Relaxed structures: HfZr2TiSi4

In HfZr2TiSi4, one Zr atom in 8 (site 1 of 2) was replaced by Sc, Mn or Mo. All runs used one cell of 32 atoms, in which the atoms and the lattice relaxed.

HfZr2TiSi4 (Pm), relaxed in PBE:
{"group": "Pm", "cell": {"a": 5.24, "b": 3.759, "c": 6.885, "beta": 90.63}, "sites": [["Hf", "1a", 0.6258, 0, 0.3253], ["Si", "1a", 0.1473, 0, 0.4668], ["Si", "1a", 0.36, 0, 0.9466], ["Si", "1b", 0.6344, 0.5, 0.0403], ["Si", "1b", 0.8589, 0.5, 0.545], ["Ti", "1b", 0.376, 0.5, 0.6756], ["Zr", "1a", 0.8713, 0, 0.8234], ["Zr", "1b", 0.1263, 0.5, 0.177]]}

Sc substituting for Zr (site 1 of 2) in HfZr2TiSi4 (Pm), 1 in 8, relaxed in PBE:
32
Lattice="-5.2011 0 -6.8615 5.28 0 -6.9218 5.2406 -7.5095 -0.0302" pbc="T T T"
Zr 0.734 -1.878 -12.56
Hf 3.342 -3.755 -11.563
Si 0.829 -3.756 -10.57
Si 0.833 0 -10.569
Si 4.559 -5.633 -10.056
Si -0.682 -1.877 -10.026
Ti 7.259 -5.628 -9.17
Ti 2.025 -5.63 -9.141
Ti 2.019 -1.882 -9.14
Zr -0.627 -3.75 -8.106
Zr 4.614 -3.759 -8.136
Zr -0.629 0 -8.102
Si 1.929 -3.752 -7.266
Si 7.17 -3.757 -7.296
Si 1.93 0 -7.273
Si -3.32 0 -7.242
Si 8.612 -5.641 -6.674
Si 3.361 -5.633 -6.634
Si -1.879 -1.876 -6.604
Si 3.371 -1.869 -6.644
Zr 0.695 -5.632 -5.668
Zr 5.934 -5.632 -5.703
Zr 0.693 -1.878 -5.673
Hf 3.303 -3.754 -4.671
Hf 3.303 0 -4.668
Hf -1.934 0 -4.642
Si 0.789 -3.754 -3.679
Si 0.793 0 -3.673
Si 4.523 -5.637 -3.155
Si -0.717 -1.872 -3.125
Ti 1.985 -1.88 -2.249
Sc -0.665 0 -1.214

Mn substituting for Zr (site 1 of 2) in HfZr2TiSi4 (Pm), 1 in 8, spin-polarized, relaxed in PBE:
32
Lattice="-5.1796 0 -6.8088 5.2497 0 -6.8623 5.2146 -7.4985 -0.0267" pbc="T T T"
Zr 0.716 -1.862 -12.474
Hf 3.32 -3.738 -11.466
Si 0.808 -3.76 -10.484
Si 0.809 0 -10.488
Si 4.532 -5.621 -9.978
Si -0.683 -1.878 -9.951
Ti 2.015 -5.612 -9.06
Ti 7.218 -5.619 -9.094
Ti 2.003 -1.879 -9.068
Zr 4.597 -3.776 -8.057
Zr -0.618 -3.722 -8.03
Zr -0.642 0 -8.04
Si 7.146 -3.765 -7.223
Si 1.931 -3.734 -7.196
Si -3.393 0 -7.229
Si 1.941 0 -7.247
Si 8.596 -5.668 -6.672
Si 3.327 -5.642 -6.579
Si -1.888 -1.857 -6.552
Si 3.382 -1.83 -6.645
Zr 5.916 -5.651 -5.645
Zr 0.681 -5.636 -5.639
Zr 0.701 -1.847 -5.618
Hf 3.284 -3.761 -4.631
Hf -1.943 0 -4.597
Hf 3.284 0 -4.627
Si 0.773 -3.738 -3.649
Si 0.791 0 -3.602
Si 4.503 -5.672 -3.05
Si -0.711 -1.826 -3.024
Ti 1.98 -1.887 -2.224
Mn -0.679 0 -1.22

Mo substituting for Zr (site 1 of 2) in HfZr2TiSi4 (Pm), 1 in 8, relaxed in PBE:
32
Lattice="-5.1884 0 -6.812 5.2393 0 -6.8509 5.2139 -7.4985 -0.0195" pbc="T T T"
Zr 0.697 -1.874 -12.461
Hf 3.311 -3.744 -11.453
Si 0.803 -3.769 -10.477
Si 0.791 0 -10.479
Si 4.524 -5.614 -9.954
Si -0.69 -1.884 -9.934
Ti 2 -5.618 -9.051
Ti 7.203 -5.619 -9.084
Ti 1.989 -1.879 -9.064
Zr -0.625 -3.751 -8.027
Zr 4.589 -3.748 -8.046
Zr -0.648 0 -8.039
Si 7.133 -3.762 -7.22
Si 1.919 -3.737 -7.2
Si -3.399 0 -7.227
Si 1.937 0 -7.238
Si 8.566 -5.657 -6.628
Si 3.322 -5.635 -6.571
Si -1.892 -1.864 -6.551
Si 3.353 -1.842 -6.609
Zr 5.907 -5.652 -5.638
Zr 0.672 -5.624 -5.629
Zr 0.693 -1.847 -5.619
Hf 3.285 -3.755 -4.621
Hf -1.953 0 -4.587
Hf 3.285 0 -4.62
Si 0.777 -3.729 -3.645
Si 0.775 0 -3.6
Si 4.487 -5.661 -3.075
Si -0.727 -1.838 -3.055
Ti 1.974 -1.881 -2.22
Mo -0.677 0 -1.219
